Monoclinic SnGe7Se8 from first principles

The starting structure is that of GeSe (Pnma), with 1/8 of the Ge replaced by Sn in one ordered arrangement.

rev-vdW-DF2: plane-wave DFT (VASP), gave the structure
HSE06@PBE: hybrid DFT (GPAW), at the rev-vdW-DF2 geometry
r2SCAN: meta-GGA DFT (VASP), at the rev-vdW-DF2 geometry

Computing times, on virtual CPUs of a shared server
Method | k-points | One run
rev-vdW-DF2 (VASP) | 5×5×3 | not given
r2SCAN (VASP) | 5×5×3 | not given
HSE06@PBE (GPAW) | 3×3×2 | 2.5 min on 4 CPUs
One run is the wall time to compute the 16-atom cell from scratch, at fixed geometry with those k-points, plus any analysis of its bands, orbitals and charges, which differs between methods.

In rev-vdW-DF2, the valence edge lies off the points of symmetry and was only roughly located, which at times puts the hole mass 10% or more off.

The crystal is monoclinic (Cm). Its primitive cell in extended XYZ format, in Å:
16
Lattice="4.4224 0.0001 3.923 4.4224 0.0001 -3.923 -0.021 11.0699 0" pbc="T T T"
Ge 5.007 9.671 -1.966
Ge 1.636 1.422 0
Ge 2.799 6.905 0
Ge 3.816 4.197 -1.957
Ge 5.007 9.671 1.966
Ge 7.202 6.863 0
Ge 3.816 4.197 1.957
Se 3.374 1.654 -1.911
Se 3.283 9.45 0
Se 5.53 3.997 0
Se 5.498 7.146 1.963
Se 3.374 1.654 1.911
Se 7.725 9.425 0
Se 1.119 3.955 0
Se 5.498 7.146 -1.963
Sn 5.906 1.208 0

Sn has 3 Se at 2.80 to 2.81 Å; Ge has 3 Se at 2.57 to 2.63 Å.

Property | Method and value
Band gap (eV) | rev-vdW-DF2 gives 0.66, HSE06@PBE gives 1.14, r2SCAN gives 0.86
Formation energy (eV/atom) | rev-vdW-DF2 gives −0.274
Volume per atom (Å³) | rev-vdW-DF2 gives 24.01
Harmonic-mean electron mass (m_e) | rev-vdW-DF2 gives 0.227, r2SCAN gives 0.228
Harmonic-mean hole mass (m_e) | rev-vdW-DF2 gives 0.37, r2SCAN gives 0.37

In rev-vdW-DF2 the gap is indirect; the valence edge is mainly Se p; the conduction edge is mainly Ge p.